Relaxed structures: HfZrTi2O8

Shear strain was applied to HfZrTi2O8 between [100] and [010]. The strain is the decrease of the right angle between them, in hundredths of a radian. Indices refer to the conventional cell of the ordered crystal (Pm). Only the atoms relaxed in the strained cells.

HfZrTi2O8 (Pm), relaxed in PBE (VASP):
{"group": "Pm", "cell": {"a": 6.238, "b": 3.896, "c": 9.381, "beta": 91.38}, "sites": [["Hf", "1a", 0.4872, 0, 0.1472], ["O", "1a", 0.0126, 0, 0.581], ["O", "1a", 0.2339, 0, 0.2684], ["O", "1a", 0.5455, 0, 0.923], ["O", "1a", 0.7487, 0, 0.2618], ["O", "1b", 0.2499, 0.5, 0.738], ["O", "1b", 0.4559, 0.5, 0.0826], ["O", "1b", 0.7651, 0.5, 0.7293], ["O", "1b", 0.9881, 0.5, 0.4177], ["Ti", "1a", 0.995, 0, 0.372], ["Ti", "1b", 0.0049, 0.5, 0.6257], ["Zr", "1b", 0.513, 0.5, 0.8533]]}

HfZrTi2O8 (Pm), +1.5% shear strain between [100] and [010], relaxed in PBE (VASP):
12
Lattice="6.2378 0.0468 0.0004 -0.0292 -3.8961 0 0.2264 0.0017 -9.3785" pbc="T T T"
O 3.038 -1.921 -8.603
Hf 3.205 -3.868 -7.998
O 4.811 -3.852 -6.925
O 1.627 0.01 -6.86
Ti 6.321 -3.847 -5.889
O 6.282 -1.9 -5.46
O 0.172 0 -3.93
Ti 0.099 -1.949 -3.511
O 1.601 -1.946 -2.455
O 4.816 -1.907 -2.541
Zr 3.217 -1.927 -1.376
O 3.42 0.021 -0.722

HfZrTi2O8 (Pm), +3% shear strain between [100] and [010], relaxed in PBE (VASP):
12
Lattice="6.2378 0.0936 0.0004 -0.0584 -3.8961 0 0.2264 0.0034 -9.3785" pbc="T T T"
O 3.022 -1.893 -8.604
Hf 3.175 -3.841 -7.998
O 4.782 -3.809 -6.925
O 1.627 0.019 -6.86
Ti 6.292 -3.797 -5.889
O 6.266 -1.851 -5.46
O 0.174 0 -3.93
Ti 0.085 -1.95 -3.511
O 1.587 -1.942 -2.454
O 4.802 -1.866 -2.541
Zr 3.203 -1.907 -1.376
O 3.421 0.042 -0.721

HfZrTi2O8 (Pm), +4.5% shear strain between [100] and [010], relaxed in PBE (VASP):
12
Lattice="6.2378 0.1404 0.0004 -0.0877 -3.8961 0 0.2264 0.0051 -9.3785" pbc="T T T"
O 3.005 -1.866 -8.605
Hf 3.146 -3.813 -7.998
O 4.752 -3.765 -6.926
O 1.627 0.029 -6.859
Ti 6.262 -3.747 -5.889
O 6.25 -1.803 -5.46
O 0.175 0 -3.93
Ti 0.07 -1.951 -3.51
O 1.572 -1.939 -2.454
O 4.787 -1.825 -2.541
Zr 3.188 -1.886 -1.376
O 3.423 0.063 -0.72
